Orthorhombic PbGeSSe from first principles

PbGeSSe was modelled from SnGeSSe (Pmn21; itself made from GeSe by substitution) by replacing Sn by Pb.

Method
Structure relaxed by rev-vdW-DF2 in the program VASP. Also run on that structure: the hybrid HSE06@PBE (GPAW) and r2SCAN+rVV10 (VASP).

Computing times, on virtual CPUs of a shared server
Method | k-points | One run
rev-vdW-DF2 (VASP) | 9×3×8 | not given
r2SCAN+rVV10 (VASP) | 9×3×8 | not given
HSE06@PBE (GPAW) | 5×2×5 | 5.9 min on 2 CPUs
One run is the wall time to compute the 8-atom cell from scratch, at fixed geometry with those k-points, plus any analysis of its bands, orbitals and charges, which differs between methods.

An atom moved by 1.1 Å as the cell relaxed, so its bonds may not be those that it was built with. The HSE06@PBE k-mesh misses a band edge, which was reached by a step of 0.35 eV along the rev-vdW-DF2 bands. Spin-orbit coupling is left out of the properties listed below, though the crystal holds Pb. The formation energy's elemental references include the S8 molecule.

Properties
Property | Method and value
Band gap (eV) | rev-vdW-DF2 gives 0.45, HSE06@PBE gives 0.85, r2SCAN+rVV10 gives 0.62
Formation energy (eV/atom) | rev-vdW-DF2 gives −0.441
Volume per atom (Å³) | rev-vdW-DF2 gives 24.96

In rev-vdW-DF2 the gap is direct. Local-orbital LDA in the program CP2K disagrees on the volume per atom, giving 23.12 Å³.

Structure
The crystal is orthorhombic (Pmn21). Its primitive cell in POSCAR format:
PbGeSSe
1.0
4.075 0 0
0 11.6536 0
0 0 4.205
S Ge Se Pb
2 2 2 2
Direct
0 0.8588 0.2467
0.5 0.1412 0.7467
0 0.6291 0.2842
0.5 0.3709 0.7842
0.5 0.6177 0.7022
0 0.3823 0.2022
0.5 0.8731 0.7669
0 0.1269 0.2669

Ge has 1 S at 2.68 and 5 Se at 2.69 to 3.19 Å; Pb has 5 S at 2.87 to 3.13 and 1 Se at 2.99 Å.